Magnetic moments of CdCuCoF6 (P-31c)

The starting structure is that of LiCdFeF6 (P-31c), with Fe replaced by Co, and Li replaced by Cu.

VASP relaxed the atoms and the lattice in PBE+U, with PBE PAW potentials (F, Co, Cu, Cd), a 520 eV cutoff, Gaussian smearing of 0.05 eV, U = 3.32 eV on Co d and 5×5×3 k-points along the computed cell's own vectors. r2SCAN was run once at that geometry, with no U, from the same starting spins. The spins are collinear and spin–orbit coupling is left out, so no moment has an orbital part. An atom's moment is the part within a sphere round it, so the atoms' moments needn't add up to the cell's. In a test, such moments on V to Ni lay typically 0.2 to 0.4 μB from measured ordered moments. In a test, a search of spin orders like the one below ended with antiparallel spins for three in four known antiferromagnets, and with parallel ones for seven in eight ferromagnets.

Computing times, on virtual CPUs of a shared Intel Xeon server
Method | k-points | Work | Runs | Total CPU time
PBE+U (VASP) | 5×5×3 | 1 cell of 18 atoms, relaxed | 9 | 14 h
r2SCAN (VASP) | 5×5×3 | 1 cell of 18 atoms, fixed geometry | 1 | 68 min
A total includes any relaxation, mostly from another method's geometry, and further runs for band edges, spin states, other properties or references, whose cells and meshes can differ.

A machine-learned potential finds that the relaxed structure, once disturbed, distorts and gains about 8 meV per atom or more. In a metal, r2SCAN tends to overstate moments. The PBE+U formation energy is against the pure elements, each relaxed by the same method but with no U on Co. It includes the fitted corrections of Wang et al. (2021) that the Materials Project uses: −0.462 eV for each F and −1.638 eV for each Co. In a test on known compounds, such values lay typically 0.05 eV per atom from measured enthalpies, and over 0.18 in one case of ten. It doesn't show whether the crystal is stable against other compounds.

The crystal is trigonal (P-31c). Its 18-atom cell in JSON:
{"lattice_angstrom": [[5.3455, 0.0, 0.0], [-2.6728, 4.6294, 0.0], [0.0, 0.0, 9.6521]], "species": ["F", "F", "F", "F", "F", "F", "F", "F", "F", "F", "F", "F", "Co", "Co", "Cu", "Cu", "Cd", "Cd"], "fractional": [[0.6507, 0.9998, 0.637], [0.3493, 0.0002, 0.363], [0.0002, 0.6509, 0.637], [0.6507, 0.6509, 0.863], [0.9998, 0.3491, 0.363], [0.3493, 0.3491, 0.137], [0.3491, 0.3493, 0.637], [0.0002, 0.3493, 0.863], [0.6509, 0.6507, 0.363], [0.9998, 0.6507, 0.137], [0.3491, 0.9998, 0.863], [0.6509, 0.0002, 0.137], [0.6667, 0.3333, 0.75], [0.3333, 0.6667, 0.25], [0.3333, 0.6667, 0.75], [0.6667, 0.3333, 0.25], [0.0, 0.0, 0.5], [0.0, 0.0, 0.0]]}

Spin moments in μB, in the same order of atoms:
PBE+U: 0.07 0.07 0.07 0.07 0.07 0.07 0.07 0.07 0.07 0.07 0.07 0.07 2.81 2.81 0.73 0.73 0.01 0.01
r2SCAN: 0.08 0.08 0.08 0.08 0.08 0.08 0.08 0.08 0.08 0.08 0.08 0.08 2.82 2.82 0.68 0.68 0.01 0.01

Property | Method and value
Net spin moment of the 18-atom cell | PBE+U gives 8.00 μB, r2SCAN gives 8.00 μB
Formation energy | PBE+U gives −2.194 eV/atom
Volume | PBE+U gives 13.27 Å³ per atom

In PBE+U the state given has parallel spins, and no gap or one of under 0.1 eV. Its spins started with sizes of 4 μB on Co and 1 μB on Cu. The crystal was first relaxed from a start with parallel spins, and two other patterns of signs were then tried at that geometry. The first state is the one given. The nearest other had antiparallel spins that don't cancel, with a net moment of 3.99 μB for this cell, and lay 3 meV per atom of Co or Cu above it. So small a difference leaves the true order open. The relaxation kept the symmetry of the atoms and their starting spins. Any distortions of under 0.02 Å were then averaged out.